Crystal record: PtZn7Cd (Fmm2)

This crystal was built from PtAu8 (I4/mmm) by replacing Au by Zn, then replacing 12.5% of the Zn by Ag in an ordered pattern, then replacing Ag by Cd.

Our DFT code relaxed the cell in r2SCAN, with our DFT code's soft PAW datasets, plane waves to 500 eV, Gaussian smearing of 0.1 eV. A copy was also relaxed with the hybrid HSE06 (our DFT code), PBEsol (our DFT code) and the machine-learned potential MACE-MPA-0.

Computing times, on virtual CPUs of a shared AMD EPYC server
Method | k-points | One run
r2SCAN (our DFT code) | 9×9×9 | 3.6 min on 1 CPU
PBEsol (our DFT code) | 9×9×9 | 2.2 min on 1 CPU
MS1 (VASP) | 9×9×9 | not given
r2SCAN+rVV10 (our DFT code) | 9×9×9 | 1.9 min on 1 CPU
HSEsol (our DFT code) | 9×9×9 | 86 s on 16 CPUs
HSE06 (our DFT code) | 9×9×9 | 95 s on 16 CPUs
MACE-MPA-0 | n/a | under 1 s on 1 CPU
One run is the wall time to compute the 9-atom cell from scratch, at fixed geometry with those k-points, plus any analysis of its bands, orbitals and charges, which differs between methods.

HSE06 tends to make a metal's bands too wide and its moments too large, so a GGA is often nearer to measurement. The density of states is a broadened average over interpolated bands, and can be 20% or more from the value at the Fermi level itself.

The crystal is orthorhombic, Fmm2 (No. 42), with a = 3.859 Å, b = 11.744 Å, c = 11.728 Å. Its sites are Pt 4a (0, 0, 0.0093); Cd 4a (0, 0, 0.3301); Zn 4a (0, 0, 0.6601), 8c (0, 0.3323, 0.0017), 8c (0, 0.1720, 0.1632), 8c (0, 0.3265, 0.3353).

Formation energy (eV/atom): r2SCAN gives −0.111, HSE06 gives −0.142, PBEsol gives −0.102, MACE-MPA-0 gives −0.120
Volume per atom (Å³): r2SCAN gives 14.76, HSE06 gives 15.30, PBEsol gives 14.54, MACE-MPA-0 gives 15.32
Bulk modulus (GPa): r2SCAN gives 105, PBEsol gives 107, MACE-MPA-0 gives 83
Density of states at E_F (states/eV per atom): r2SCAN gives 0.24, HSE06 gives 0.23, PBEsol gives 0.26
Shear modulus (GPa): r2SCAN gives 24, MACE-MPA-0 gives 20
Debye temperature from elasticity (K): r2SCAN gives 218, MACE-MPA-0 gives 197
Highest phonon at Γ (cm⁻¹): PBEsol gives 188, MACE-MPA-0 gives 162

It has no band gap in r2SCAN, and the states at the Fermi level are mainly Zn p and Zn s. It has none in HSEsol or HSE06 either.

At 0 K, PBEsol finds no imaginary vibration at the zone centre.